Crystal record: AgLa2O3H (Immm)

This crystal was modelled from LiLa2O3H (Immm) by replacing Li by Ag.

Structure relaxed by r2SCAN in the program VASP. Relaxed separately: PBEsol (Quantum ESPRESSO) and the machine-learned potential SevenNet-l3i5.

Computing times, on virtual CPUs of a shared AMD EPYC server
Method | k-points | One run
r2SCAN (VASP) | 10×10×10 | not given
PBEsol (Quantum ESPRESSO) | 10×10×10 | 3.8 min on 8 CPUs
r2SCAN+rVV10 (VASP) | 10×10×10 | not given
TASK (VASP) | 10×10×10 | not given
HSE06 (VASP) | 10×10×10 | not given
SevenNet-l3i5 | n/a | under 1 s on 1 CPU
One run is the wall time to compute the 7-atom cell from scratch, at fixed geometry with those k-points, plus any analysis of its bands, orbitals and charges, which differs between methods. HSE06 (VASP) takes its exact exchange from every second k-point along each axis.

A machine-learned potential finds that this structure, once disturbed, distorts and gains at least 288 meV per atom. The density of states is a broadened average over interpolated bands, and can be 20% or more from the value at the Fermi level itself.

The crystal is orthorhombic (Immm). Its primitive cell in extended XYZ format, in Å:
7
Lattice="-3.6152 0 0 0 4.2285 0 1.8076 -2.1142 -6.6628" pbc="T T T"
H -1.808 0 0
Ag 0 0 0
O 0 2.114 0
O -1.808 2.114 -4.115
O 0 0 -2.547
La -1.808 2.114 -1.906
La 0 0 -4.757

Method | Formation energy (eV/atom) | Volume per atom (Å³) | Density of states at E_F (states/eV per atom)
r2SCAN | −2.216 | 14.55 | 0.10
PBEsol | −2.039 | 14.14 | 0.11
SevenNet-l3i5 | −1.914 | 14.83 | n/a

It has no band gap in r2SCAN. It has none in HSE06 either.

At 0 K, SevenNet-l3i5 finds it unstable, with imaginary vibration at the zone centre (down to 492i cm⁻¹).